Tetragonal LaSmBiO2 from first principles

LaSmBiO2 was built from La2BiO2 (I4/mmm) by making a 1 + 1 superlattice of La and Nd (100) planes, then replacing Nd by Sm.

How was it computed?
We optimised the atoms and lattice with plane-wave PBEsol in VASP, keeping the symmetry. For comparison we relaxed it with the machine-learned potential MACE-MPA-0.

Computing times, on virtual CPUs of a shared Intel Xeon server
Method | k-points | One run
PBEsol (VASP) | 8×8×2 | 13 min on 16 CPUs
MACE-MPA-0 | n/a | under 1 s on 1 CPU
One run is the wall time to compute the 10-atom cell from scratch, at fixed geometry with those k-points, plus any analysis of its bands, orbitals and charges, which differs between methods.

PBEsol: Without U the 4f levels lie too near the Fermi level. The density of states is a broadened average over interpolated bands, and can be 20% or more from the value at the Fermi level itself. The spins were started parallel, and another order may lie lower.

Where are the atoms?
The crystal is tetragonal (P4/mmm). Its primitive cell in extended XYZ format, in Å:
10
Lattice="0 0 -3.966 0 -3.966 0 -14.1939 0 0" pbc="T T T"
O -3.628 -1.983 0
O -10.566 0 -1.983
O -10.566 -1.983 0
O -3.628 0 -1.983
Sm -4.801 0 0
Sm -9.393 0 0
La -11.75 -1.983 -1.983
La -2.444 -1.983 -1.983
Bi 0 0 0
Bi -7.097 -1.983 -1.983

What is known of its stability?
At 0 K, MACE-MPA-0 finds a vibration that is very soft or unstable.

What does the calculation predict?
Property | PBEsol | MACE-MPA-0
Formation energy (eV/atom) | −2.603 | −2.763
Spin moment per atom (μB) | 1.06 | n/a
Volume per atom (Å³) | 22.33 | 22.95
Bulk modulus (GPa) | n/a | 52
Density of states at E_F (states/eV per atom) | 2.26 | n/a

It has no band gap in PBEsol, and the states at the Fermi level are mainly Sm f. OFR2 in the program VASP has no result, as it failed a test of convergence.